Relaxed structures from a DFT study of Co on Be's site in BeO (P63mc)

They can include metastable forms and reference structures, such as a clean host or a free molecule. Learned potentials proposed many of the starting structures, and made any amorphous part.

A periodic cell (Be51CoO52, charge +2, atomic moments summing to 2.9 μB), relaxed in r2SCAN:
104
Lattice="6.7271 6.991 0 -2.6908 9.3213 0 4.0363 2.3303 8.741" pbc="T T T"
Be 1.411 3.963 0.033
Be 5.339 6.121 0.034
Be 0.006 6.209 0.006
Be 2.684 6.226 0.002
Be -1.315 8.424 0.045
Be 1.335 8.537 0.007
Be 3.929 8.567 0.041
Be 0.123 10.893 0.038
Be 2.708 10.88 0
Be 5.313 10.961 0.041
Be 4.023 13.213 0.001
O 6.724 8.549 1.57
O 1.354 3.893 1.654
O 4.033 3.88 1.678
O 0.002 6.211 1.653
O 2.689 6.222 1.652
O 5.374 6.205 1.656
O -1.345 8.528 1.66
O 1.339 8.545 1.654
O 4.02 8.551 1.659
O 0.012 10.874 1.657
O 2.696 10.873 1.652
O 5.372 10.887 1.659
O 4.034 13.21 1.652
Be 2.673 3.096 2.169
Be 1.344 5.456 2.197
Be 4.02 5.458 2.163
Be 5.329 7.744 2.18
Be 0.014 7.755 2.204
Be 2.673 7.77 2.202
Be -1.289 10.056 2.191
Be 1.364 10.084 2.198
Be 4.033 10.101 2.204
Be 6.723 10.161 2.183
Be 2.716 12.413 2.154
Be 5.384 12.445 2.199
Be 4.034 14.75 2.201
O 2.695 3.11 3.844
O 1.346 5.438 3.837
O 4.034 5.432 3.845
O -0.001 7.767 3.842
O 2.689 7.766 3.841
O 5.387 7.77 3.81
O 8.068 7.771 3.812
O 1.345 10.098 3.838
O 4.032 10.101 3.84
O 6.728 10.092 3.812
O 2.687 12.43 3.846
O 5.379 12.431 3.84
O 4.033 14.756 3.838
Be 4.037 3.884 4.008
Be 1.33 3.896 4.362
Be 2.673 6.225 4.369
Be 5.397 6.221 4.362
Be 1.341 8.542 4.374
Be 4.032 8.547 4.366
Be 6.726 8.546 4.362
Be 0.002 10.859 4.363
Be 2.688 10.857 4.366
Be 5.375 10.877 4.366
Be 4.051 13.213 4.366
Be 6.725 13.208 4.373
Be 5.382 15.529 4.367
O 2.685 6.222 6.015
O 5.388 6.22 6.011
O 4.037 8.54 6.015
O 6.729 8.549 6.01
O 9.41 8.538 6.011
O 1.339 8.552 6.023
O 2.687 10.87 6.019
O 5.378 10.876 6.016
O 8.061 10.88 6.008
O 4.043 13.205 6.019
O 6.733 13.209 6.022
O 5.376 15.531 6.018
O 4.035 3.885 6.5
Be 4.036 5.567 6.535
Be 8.056 7.749 6.545
Be 2.679 7.791 6.549
Be 5.389 7.788 6.544
Be 9.303 10.037 6.534
Be 1.337 10.091 6.548
Be 4.048 10.081 6.547
Be 6.706 10.098 6.547
Be 2.794 12.368 6.52
Be 5.409 12.424 6.549
Be 8.068 12.436 6.55
Be 4.043 14.761 6.546
Be 6.726 14.76 6.551
O 6.716 5.423 8.215
O 4.028 5.662 8.207
O 8.049 7.738 8.207
O 2.672 7.801 8.206
O 5.393 7.787 8.2
O 9.215 9.993 8.204
O 4.046 10.074 8.202
O 6.697 10.097 8.201
O 2.896 12.309 8.224
O 5.422 12.424 8.206
O 8.091 12.423 8.212
O 6.724 14.76 8.213
O 8.062 17.11 8.211
Co 4.067 3.862 8.453
Be 5.382 15.523 8.74

A periodic cell (Be51CoO52, charge +2, atomic moments summing to 4.8 μB), relaxed in r2SCAN:
104
Lattice="6.7271 6.991 0 -2.6908 9.3213 0 4.0363 2.3303 8.741" pbc="T T T"
Be 1.428 3.96 0.026
Be 5.347 6.105 0.026
Be 0.006 6.209 0.004
Be 2.691 6.224 0.005
Be -1.321 8.432 0.025
Be 1.335 8.54 0.004
Be 3.926 8.578 0.025
Be 0.111 10.901 0.026
Be 2.696 10.886 0.006
Be 5.304 10.957 0.025
Be 1.352 13.194 0.006
Be 4.023 13.203 0.005
O 0 6.213 1.649
O -1.344 8.544 1.648
O 1.342 8.544 1.649
O 4.033 8.544 1.649
O 5.384 10.88 1.648
O 1.345 3.886 1.651
O 4.032 3.879 1.655
O 2.692 6.216 1.652
O 5.374 6.214 1.652
O 6.727 8.545 1.729
O 0.002 10.87 1.651
O 2.697 10.876 1.652
O 4.032 13.211 1.652
Be 2.697 3.108 2.2
Be 4.018 5.424 2.195
Be 1.346 5.459 2.194
Be 5.293 7.721 2.245
Be 0.014 7.755 2.199
Be 2.671 7.764 2.196
Be -1.262 10.046 2.244
Be 1.367 10.088 2.194
Be 4.032 10.104 2.201
Be 6.725 10.198 2.244
Be 2.692 12.428 2.189
Be 5.379 12.451 2.196
Be 4.035 14.752 2.199
O 2.691 3.107 3.845
O 1.343 5.439 3.831
O 4.035 5.435 3.845
O -0.001 7.768 3.837
O 2.69 7.769 3.833
O 5.375 7.765 3.841
O 8.077 7.762 3.842
O 1.345 10.095 3.832
O 4.038 10.097 3.834
O 6.725 10.105 3.841
O 2.689 12.429 3.845
O 5.382 12.429 3.833
O 4.038 14.76 3.832
Be 4.038 3.883 4.34
Be 1.342 3.897 4.364
Be 2.679 6.224 4.355
Be 5.392 6.21 4.364
Be 1.342 8.542 4.372
Be 4.025 8.55 4.38
Be 6.727 8.546 4.378
Be 0.008 10.866 4.364
Be 2.69 10.863 4.353
Be 5.369 10.882 4.379
Be 4.046 13.208 4.353
Be 6.726 13.208 4.371
Be 5.384 15.522 4.381
O 2.685 6.224 6.01
O 5.39 6.22 6.012
O 1.341 8.549 6.022
O 4.036 8.543 6.022
O 6.728 8.547 6.017
O 9.413 8.536 6.012
O 2.691 10.865 6.01
O 5.377 10.876 6.022
O 8.062 10.88 6.012
O 4.046 13.206 6.01
O 6.73 13.206 6.022
O 5.379 15.531 6.024
O 4.035 3.884 6.064
Be 2.647 3.084 6.436
Be 4.035 5.487 6.434
Be 2.733 12.404 6.431
Be 2.684 7.784 6.544
Be 5.385 7.781 6.546
Be 8.061 7.755 6.546
Be 1.343 10.091 6.54
Be 4.042 10.088 6.546
Be 6.712 10.097 6.545
Be 5.397 12.426 6.545
Be 8.067 12.437 6.54
Be 4.043 14.758 6.542
Be 6.727 14.758 6.55
O 6.723 5.428 8.21
O 4.037 5.583 8.163
O 8.058 7.748 8.207
O 2.68 7.788 8.206
O 5.391 7.78 8.206
O 9.289 10.026 8.163
O 4.041 10.082 8.204
O 6.709 10.099 8.204
O 2.815 12.356 8.162
O 5.404 12.427 8.207
O 8.082 12.428 8.209
O 6.726 14.758 8.21
O 8.065 17.097 8.21
Co 4.035 3.883 8.687

A periodic cell (Be51CoO52, charge -3), relaxed in r2SCAN:
104
Lattice="6.7271 6.991 0 -2.6908 9.3213 0 4.0363 2.3303 8.741" pbc="T T T"
Be 1.318 3.758 0.011
Be 5.49 6.316 0.018
Co 0.308 1.365 0.147
Be -1.553 8.775 0.072
Be -0.309 10.927 0.075
O 4.049 3.876 1.647
O 4.02 8.529 1.646
O 5.388 10.89 1.645
O 4.036 13.198 1.646
O 1.362 3.878 1.689
O 0.027 6.181 1.653
O 2.705 6.202 1.651
O 5.378 6.202 1.685
O -1.301 8.438 1.73
O 1.36 8.521 1.653
O 0.111 10.881 1.727
O 2.73 10.861 1.651
Be -1.409 10.13 1.825
O 6.604 8.613 1.979
Be 2.704 3.076 2.197
Be 1.363 5.418 2.172
Be 4.049 5.423 2.169
Be 0.022 7.741 2.185
Be 2.694 7.757 2.166
Be 5.361 7.763 2.231
Be 1.37 10.074 2.175
Be 4.069 10.079 2.162
Be 6.721 10.113 2.23
Be 2.698 12.413 2.162
Be 5.395 12.428 2.159
Be 4.056 14.765 2.191
O 2.692 3.103 3.845
O 1.358 5.437 3.831
O 4.037 5.422 3.828
O 2.7 7.757 3.83
O 1.366 10.061 3.824
O 4.065 10.075 3.814
O 2.701 12.412 3.812
O 5.397 12.423 3.81
O 4.037 14.757 3.829
O 0.024 7.743 3.853
O 5.345 7.732 3.902
O 8.087 7.752 3.925
O 6.732 10.14 3.901
Be 6.75 8.527 4.341
Be 2.703 10.829 4.324
Be 4.065 13.214 4.327
Be 1.349 3.886 4.384
Be 4.031 3.872 4.355
Be 2.696 6.207 4.364
Be 5.386 6.199 4.385
Be 1.354 8.526 4.37
Be 4.043 8.527 4.396
Be -0.011 10.841 4.351
Be 5.388 10.875 4.39
Be 6.737 13.195 4.374
Be 5.396 15.556 4.357
O 2.696 10.805 5.915
O 4.091 13.225 5.917
O 4.041 3.878 5.97
O 2.683 6.214 5.989
O 5.406 6.196 6.007
O 1.35 8.522 6.012
O 4.038 8.522 6.031
O 6.732 8.542 6.035
O 5.368 10.874 6.02
O 8.066 10.886 6.004
O 6.738 13.196 6.013
O 5.404 15.521 6.024
O 6.749 17.85 6.002
Be 2.74 12.392 6.383
Be 1.36 10.092 6.539
Be 4.057 14.739 6.548
Be 2.691 3.093 6.562
Be 4.046 5.433 6.565
Be 5.399 7.746 6.581
Be 2.698 7.756 6.566
Be 8.092 7.765 6.569
Be 4.027 10.092 6.602
Be 6.723 10.092 6.566
Be 5.373 12.423 6.597
Be 8.081 12.42 6.557
Be 6.732 14.745 6.558
O 3.001 12.243 7.832
O 4.005 5.627 8.106
O 9.232 10.029 8.103
O 6.757 5.438 8.174
O 8.074 7.73 8.207
O 2.675 7.789 8.201
O 5.412 7.752 8.213
O 4.096 10.025 8.197
O 6.71 10.081 8.202
O 5.477 12.393 8.196
O 8.092 12.431 8.195
O 6.742 14.744 8.204
O 8.066 17.054 8.166
Be 4.063 8.541 8.723
Be 6.745 8.522 8.715
Be 5.359 10.868 8.71
Be 8.075 10.857 8.712
Be 6.729 13.178 8.727
Be 9.439 13.202 8.72
Be 5.383 15.522 8.72
Be 8.081 15.549 8.725

A periodic cell (Be51CoO52, charge -3), relaxed in r2SCAN:
104
Lattice="6.7271 6.991 0 -2.6908 9.3213 0 4.0363 2.3303 8.741" pbc="T T T"
Be 5.421 6.285 0.003
Be -1.497 8.753 0.05
Be 1.285 3.56 0.073
Be -0.312 10.943 0.084
Co 0.322 1.418 0.154
O 1.353 3.882 1.71
O 4.04 3.888 1.653
O 0.016 6.194 1.659
O 2.695 6.212 1.656
O 5.37 6.216 1.678
O -1.312 8.452 1.73
O 1.35 8.531 1.659
O 4.01 8.542 1.652
O 0.108 10.889 1.738
O 2.721 10.873 1.658
O 5.38 10.903 1.651
O 4.027 13.211 1.65
Be -1.418 10.138 1.838
O 6.589 8.617 1.987
Be 2.697 3.086 2.211
Be 1.352 5.425 2.168
Be 4.039 5.436 2.173
Be 0.01 7.752 2.191
Be 2.684 7.767 2.169
Be 5.345 7.773 2.235
Be 1.365 10.083 2.183
Be 4.061 10.092 2.167
Be 6.709 10.117 2.241
Be 2.691 12.425 2.167
Be 5.387 12.439 2.164
Be 4.046 14.778 2.19
O 1.348 5.447 3.835
O 4.027 5.435 3.83
O 2.689 7.77 3.833
O 1.358 10.074 3.833
O 4.056 10.088 3.821
O 2.693 12.424 3.818
O 5.388 12.434 3.815
O 4.027 14.772 3.831
O 2.687 3.113 3.856
O 5.332 7.745 3.905
O 0.015 7.755 3.856
O 8.078 7.765 3.921
O 6.721 10.152 3.911
Be 6.737 8.538 4.346
Be 2.695 10.843 4.329
Be 4.058 13.228 4.328
Be 1.341 3.897 4.394
Be 4.023 3.885 4.361
Be 2.683 6.22 4.364
Be 5.377 6.214 4.389
Be 1.345 8.539 4.376
Be 4.032 8.539 4.403
Be -0.02 10.853 4.358
Be 5.378 10.887 4.398
Be 6.729 13.207 4.379
Be 5.387 15.567 4.358
O 2.684 10.822 5.921
O 4.082 13.24 5.918
O 4.032 3.893 5.975
O 2.669 6.231 5.986
O 5.397 6.209 6.009
O 1.339 8.539 6.018
O 4.025 8.542 6.037
O 9.43 8.543 6.009
O 6.724 8.554 6.036
O 5.357 10.885 6.03
O 8.062 10.897 6.018
O 6.728 13.208 6.019
O 5.394 15.537 6.023
Be 2.732 12.413 6.388
Be 1.348 10.108 6.546
Be 4.048 14.754 6.55
Be 2.689 3.107 6.578
Be 4.033 5.455 6.559
Be 2.688 7.772 6.572
Be 5.387 7.758 6.604
Be 8.078 7.777 6.563
Be 4.012 10.108 6.605
Be 6.714 10.101 6.572
Be 5.362 12.438 6.603
Be 8.072 12.435 6.563
Be 6.721 14.759 6.561
O 2.987 12.262 7.837
O 3.966 5.648 8.087
O 9.249 10.031 8.128
O 6.77 5.447 8.169
O 8.065 7.745 8.209
O 2.66 7.808 8.206
O 5.396 7.796 8.209
O 4.057 10.06 8.216
O 6.705 10.097 8.207
O 5.471 12.404 8.2
O 8.08 12.441 8.201
O 6.735 14.761 8.207
O 8.053 17.083 8.179
Be 4.061 8.546 8.725
Be 6.713 8.53 8.717
Be 5.355 10.886 8.718
Be 8.076 10.865 8.719
Be 6.72 13.191 8.733
Be 9.422 13.222 8.723
Be 5.372 15.533 8.726
Be 8.073 15.567 8.729

A periodic cell (Be111CoO112, charge +1, atomic moments summing to 3.8 μB), relaxed in r2SCAN:
224
Lattice="-1.3454 11.6517 -4.3705 -9.4179 6.991 4.3705 9.4179 -2.3303 8.741" pbc="T T T"
O -1.346 8.548 -2.722
O -2.693 10.876 -2.72
O 0.001 10.877 -2.721
O -4.036 13.203 -2.724
Be -1.346 10.094 -2.176
Be -2.732 12.409 -2.136
O 0.005 3.307 -0.57
O -1.361 5.476 -0.536
O -2.694 7.781 -0.536
O 0 7.78 -0.535
O -4.038 10.1 -0.534
O -1.347 10.104 -0.532
O 1.345 10.102 -0.535
O -5.38 12.426 -0.535
O -2.699 12.424 -0.515
O -6.718 14.75 -0.537
Co -0.007 1.573 -0.072
Be -1.401 3.968 0.016
Be -2.705 6.241 0.002
Be 0.001 6.24 0.002
Be -4.037 8.55 -0.001
Be -1.346 8.551 0.002
Be 1.347 8.551 0.001
Be -5.38 10.876 0.001
Be -2.693 10.869 0.013
Be 0.001 10.869 0.013
Be -6.723 13.203 -0.002
Be -4.042 13.206 0.014
Be -1.345 13.205 0.014
Be -8.06 15.512 -0.001
Be -9.381 17.784 0.011
O -4.032 3.881 1.649
O -6.713 8.549 1.636
O -4.032 8.547 1.649
O -8.062 10.886 1.639
O 2.684 10.876 1.65
O -6.722 13.209 1.648
O -5.381 15.536 1.649
O -1.346 3.892 1.653
O 1.346 3.891 1.655
O -5.379 6.211 1.651
O -2.692 6.219 1.652
O 0 6.218 1.653
O 2.692 6.218 1.653
O -1.345 8.546 1.651
O 1.345 8.546 1.652
O 4.035 8.545 1.652
O -5.379 10.877 1.653
O -2.69 10.874 1.656
O -0.003 10.873 1.656
O -9.418 13.209 1.651
O -4.036 13.206 1.656
O -1.346 13.204 1.654
O -8.071 15.534 1.65
O -0.001 1.566 1.778
Be 1.384 0.757 2.232
Be -2.696 3.11 2.196
Be 2.695 3.109 2.196
Be -0.001 3.166 2.244
Be -4.032 5.437 2.186
Be 4.033 5.433 2.186
Be -1.348 5.456 2.195
Be 1.348 5.455 2.195
Be -5.364 7.765 2.176
Be -2.687 7.773 2.187
Be 0 7.774 2.188
Be 2.687 7.77 2.187
Be -6.718 10.103 2.175
Be -4.033 10.099 2.187
Be -1.346 10.097 2.192
Be 1.34 10.098 2.188
Be 4.018 10.096 2.177
Be -8.064 12.449 2.178
Be -5.379 12.431 2.187
Be -2.69 12.427 2.191
Be -0.001 12.427 2.191
Be -9.417 14.764 2.185
Be -6.723 14.762 2.185
Be -4.039 14.758 2.188
Be -8.064 17.082 2.19
O 4.036 0.777 3.836
O -2.685 3.104 3.839
O 2.685 3.102 3.84
O 5.378 3.105 3.836
O -6.705 5.405 3.833
O -4.027 5.433 3.836
O -1.343 5.439 3.84
O 1.343 5.438 3.84
O 4.027 5.426 3.836
O -7.929 7.662 3.771
O 5.359 7.733 3.834
O -5.351 7.762 3.832
O -2.682 7.766 3.838
O -0.001 7.766 3.838
O 2.683 7.763 3.838
O -6.735 10.094 3.837
O -4.037 10.097 3.838
O -1.348 10.096 3.841
O 1.336 10.095 3.838
O 4.004 10.093 3.833
O -5.383 12.428 3.838
O -2.692 12.426 3.839
O -0.001 12.426 3.839
O -8.056 12.468 3.834
O -6.723 14.771 3.835
O -4.04 14.756 3.835
O 1.352 0.772 3.855
O 0 3.119 3.861
Be 4.034 -0.775 4.371
Be 2.696 1.553 4.384
Be 5.379 1.555 4.368
Be -4.032 3.881 4.371
Be -1.351 3.892 4.388
Be 1.351 3.89 4.388
Be 4.033 3.878 4.372
Be -5.365 6.203 4.37
Be -2.686 6.215 4.374
Be 0 6.217 4.378
Be 2.687 6.211 4.374
Be 5.368 6.189 4.371
Be -6.648 8.546 4.378
Be -4.014 8.545 4.372
Be -1.341 8.544 4.373
Be 1.339 8.542 4.373
Be 4.02 8.532 4.37
Be 6.689 8.459 4.381
Be -5.371 10.879 4.371
Be -2.69 10.874 4.372
Be -0.006 10.873 4.372
Be 2.667 10.874 4.372
Be 5.298 10.877 4.379
Be -8.017 10.957 4.386
Be -6.712 13.23 4.373
Be -4.036 13.202 4.369
Be -1.346 13.199 4.368
Be 1.344 13.201 4.368
Be -5.381 15.54 4.369
Be -2.693 15.521 4.354
O 6.713 -0.773 6.007
O 2.691 1.553 6.027
O 5.38 1.554 6.022
O -1.348 3.886 6.031
O 1.347 3.885 6.031
O 4.035 3.881 6.022
O 6.723 3.889 6.018
O -5.382 6.214 6.019
O -2.69 6.214 6.026
O 0 6.214 6.03
O 2.69 6.213 6.026
O 5.378 6.213 6.021
O -6.729 8.542 6.018
O -4.036 8.544 6.021
O -1.344 8.543 6.025
O 1.345 8.543 6.025
O 4.036 8.543 6.019
O -5.386 10.871 6.019
O -2.693 10.871 6.022
O -0.001 10.872 6.022
O 2.69 10.871 6.021
O -4.04 13.196 6.019
O -1.346 13.199 6.021
O 1.349 13.197 6.019
O -2.695 15.518 6.004
Be 6.719 0.781 6.544
Be 8.065 3.127 6.548
Be -4.048 14.741 6.548
Be -1.346 14.745 6.544
Be 4.033 0.776 6.556
Be 0 3.104 6.557
Be 2.693 3.105 6.559
Be 5.379 3.109 6.554
Be -4.035 5.436 6.553
Be -1.345 5.439 6.559
Be 1.345 5.438 6.559
Be 4.035 5.433 6.554
Be 6.723 5.441 6.554
Be -5.37 7.763 6.56
Be -2.69 7.769 6.553
Be 0 7.768 6.556
Be 2.69 7.766 6.553
Be 5.372 7.76 6.561
Be -4.036 10.097 6.556
Be -1.346 10.098 6.553
Be 1.342 10.098 6.554
Be 4.025 10.092 6.56
Be -2.693 12.422 6.553
Be 0.001 12.422 6.553
Be 2.693 12.423 6.555
O 7.926 -1.665 8.144
O 4.037 0.775 8.208
O 6.737 0.772 8.209
O 0 3.102 8.204
O 2.695 3.104 8.207
O 5.383 3.108 8.207
O -4.039 5.439 8.203
O -1.344 5.438 8.22
O 1.343 5.438 8.22
O 4.039 5.436 8.204
O -2.693 7.77 8.204
O 0 7.765 8.219
O 2.694 7.769 8.203
O -1.346 10.101 8.205
O 1.347 10.099 8.205
O -2.694 12.424 8.206
O 0.002 12.424 8.206
O -1.346 14.755 8.207
Be 5.369 1.56 8.741
Be 1.347 3.87 8.726
Be 4.036 3.884 8.739
Be -2.702 6.219 8.725
Be 0.001 6.215 8.733
Be 2.702 6.217 8.727
Be -1.354 8.552 8.725
Be 1.355 8.551 8.726
Be -2.695 10.873 8.737
Be 0 10.873 8.737
Be -1.346 13.186 8.739
O 1.348 3.865 10.376
O -0.001 6.217 10.448
O -1.355 8.556 10.381
Be -1.396 5.405 10.848
Be 2.702 3.09 10.918
Be 1.397 5.405 10.857
Be 0.001 7.827 10.851

A periodic cell (Be111CoO112, charge -1, atomic moments summing to 1.9 μB), relaxed in r2SCAN:
224
Lattice="-1.3454 11.6517 -4.3705 -9.4179 6.991 4.3705 9.4179 -2.3303 8.741" pbc="T T T"
O -1.348 8.542 -2.719
O -2.697 10.864 -2.71
O 0.005 10.864 -2.71
O -4.043 13.203 -2.713
Be -1.347 10.106 -2.187
Be -2.684 12.427 -2.162
O -0.001 3.466 -0.641
O -1.384 5.512 -0.533
O -2.703 7.789 -0.533
O 0.001 7.787 -0.533
O -4.044 10.097 -0.531
O -1.347 10.103 -0.527
O 1.35 10.098 -0.53
O -5.386 12.426 -0.532
O -2.715 12.414 -0.491
O -6.716 14.743 -0.534
Co 0 1.65 -0.087
Be -1.357 3.947 -0.004
Be -2.708 6.243 0.004
Be 0 6.233 -0.006
Be -4.044 8.552 0.001
Be -1.348 8.554 -0.001
Be 1.351 8.551 0
Be -5.382 10.876 0
Be -2.697 10.874 0.01
Be 0.003 10.873 0.01
Be -6.724 13.201 0
Be -4.039 13.202 0.009
Be -8.061 15.515 0.002
Be -9.398 17.844 -0.001
O -6.709 8.554 1.629
O -8.05 10.896 1.62
O 2.683 10.877 1.65
O -6.719 13.214 1.649
O -5.38 15.538 1.649
O -4.037 3.883 1.65
O -1.348 3.896 1.657
O 1.348 3.896 1.657
O -5.384 6.213 1.654
O -2.697 6.224 1.657
O 0 6.22 1.651
O 2.698 6.222 1.658
O -4.032 8.548 1.651
O -1.344 8.546 1.653
O 1.347 8.547 1.654
O 4.039 8.548 1.655
O -5.377 10.879 1.651
O -2.691 10.87 1.662
O -0.003 10.87 1.662
O -9.419 13.208 1.653
O -4.04 13.21 1.661
O -1.346 13.204 1.654
O -8.068 15.529 1.656
O -0.001 1.545 1.9
Be 1.336 0.775 2.209
Be -2.682 3.102 2.18
Be -0.001 3.095 2.208
Be 2.681 3.099 2.18
Be -4.036 5.436 2.187
Be -1.347 5.44 2.186
Be 1.346 5.439 2.186
Be 4.034 5.43 2.187
Be -5.376 7.77 2.192
Be -2.69 7.772 2.189
Be 0.001 7.769 2.184
Be 2.694 7.771 2.19
Be -6.729 10.099 2.18
Be -4.038 10.099 2.189
Be -1.347 10.097 2.191
Be 1.343 10.1 2.189
Be 4.03 10.103 2.193
Be -8.063 12.443 2.19
Be -5.381 12.43 2.189
Be -2.69 12.43 2.182
Be -0.002 12.43 2.182
Be -9.419 14.764 2.187
Be -6.722 14.764 2.188
Be -4.038 14.762 2.188
Be -8.074 17.089 2.185
O 4.042 0.776 3.839
O -2.686 3.104 3.84
O 2.685 3.101 3.841
O 5.379 3.104 3.836
O -6.694 5.377 3.839
O -4.026 5.432 3.837
O -1.345 5.445 3.839
O 1.345 5.443 3.84
O 4.025 5.419 3.838
O -7.83 7.604 3.753
O 5.348 7.708 3.837
O -5.324 7.766 3.837
O -2.675 7.771 3.84
O 0.001 7.769 3.837
O 2.681 7.764 3.839
O 6.484 9.934 3.753
O -6.728 10.102 3.828
O -4.033 10.101 3.839
O -1.348 10.099 3.841
O 1.33 10.098 3.839
O 3.978 10.098 3.838
O -5.376 12.432 3.839
O -2.689 12.429 3.835
O -0.002 12.428 3.836
O -8.034 12.503 3.837
O -6.712 14.779 3.84
O -4.037 14.759 3.835
O 1.368 0.761 3.88
O -0.001 3.134 3.878
Be 4.037 -0.775 4.371
Be 2.693 1.548 4.38
Be -0.001 1.552 4.356
Be 5.382 1.552 4.37
Be -4.03 3.88 4.367
Be -1.345 3.89 4.379
Be 1.344 3.888 4.379
Be 4.028 3.874 4.369
Be -5.378 6.207 4.364
Be -2.688 6.216 4.37
Be 0 6.215 4.371
Be 2.688 6.212 4.37
Be 5.369 6.194 4.372
Be -6.709 8.519 4.366
Be -4.021 8.544 4.372
Be -1.339 8.545 4.372
Be 1.343 8.545 4.371
Be 4.034 8.54 4.364
Be 6.707 8.523 4.37
Be -8.063 10.938 4.367
Be -5.387 10.872 4.368
Be -2.693 10.877 4.37
Be -0.006 10.877 4.37
Be 2.674 10.874 4.373
Be 5.363 10.85 4.365
Be -6.71 13.233 4.376
Be -4.033 13.204 4.371
Be -1.345 13.205 4.369
Be -5.373 15.547 4.375
Be -2.688 15.53 4.365
O 6.708 -0.766 6
O 2.693 1.556 6.031
O 5.375 1.559 6.021
O -1.35 3.89 6.031
O 1.35 3.889 6.031
O 4.033 3.882 6.02
O 6.717 3.892 6.017
O -5.379 6.212 6.021
O -2.689 6.217 6.022
O 0 6.216 6.023
O 2.689 6.213 6.023
O 5.374 6.208 6.024
O -6.722 8.539 6.028
O -4.031 8.546 6.023
O -1.342 8.546 6.023
O 1.344 8.545 6.021
O 4.034 8.543 6.019
O -5.384 10.871 6.02
O -2.693 10.872 6.02
O -0.003 10.873 6.02
O 2.685 10.873 6.024
O -4.039 13.194 6.019
O -1.346 13.194 6.019
O 1.347 13.195 6.018
O -2.692 15.509 5.995
Be 0 3.105 6.549
Be 4.036 0.778 6.559
Be 6.728 0.779 6.552
Be 2.692 3.107 6.559
Be 5.378 3.11 6.558
Be 8.062 3.121 6.56
Be -4.037 5.439 6.553
Be -1.345 5.44 6.562
Be 1.344 5.44 6.562
Be 4.034 5.434 6.556
Be 6.722 5.443 6.556
Be -5.384 7.768 6.554
Be -2.691 7.77 6.553
Be 0.001 7.767 6.56
Be 2.693 7.768 6.551
Be 5.381 7.768 6.555
Be -4.04 10.096 6.555
Be -1.347 10.1 6.554
Be 1.343 10.1 6.555
Be 4.039 10.098 6.554
Be -2.692 12.425 6.556
Be 0 12.426 6.556
Be 2.694 12.424 6.556
Be -4.036 14.748 6.564
Be -1.346 14.755 6.552
O 4.031 0.779 8.209
O 6.725 0.783 8.199
O 0 3.102 8.195
O 2.69 3.106 8.205
O 5.373 3.114 8.21
O -4.034 5.442 8.202
O -1.343 5.441 8.211
O 1.342 5.44 8.212
O 4.033 5.436 8.204
O -2.692 7.771 8.196
O 0 7.768 8.209
O 2.693 7.769 8.196
O -1.347 10.101 8.2
O 1.344 10.101 8.201
O -2.694 12.418 8.206
O 0.001 12.418 8.207
O -1.346 14.741 8.198
Be 2.69 1.553 8.741
Be 5.384 1.553 8.739
Be 1.342 3.878 8.737
Be 4.03 3.884 8.745
Be -2.693 6.22 8.738
Be 2.693 6.218 8.738
Be -1.352 8.55 8.732
Be 1.353 8.549 8.732
Be -2.693 10.874 8.74
Be -0.002 10.872 8.742
Be -1.347 13.203 8.738
Be 0 6.217 8.766
O 1.346 3.857 10.366
O 0 6.222 10.425
O -1.369 8.567 10.361
Be 2.69 3.096 10.935
Be -1.386 5.408 10.93
Be 1.385 5.408 10.93
Be 0 7.839 10.908
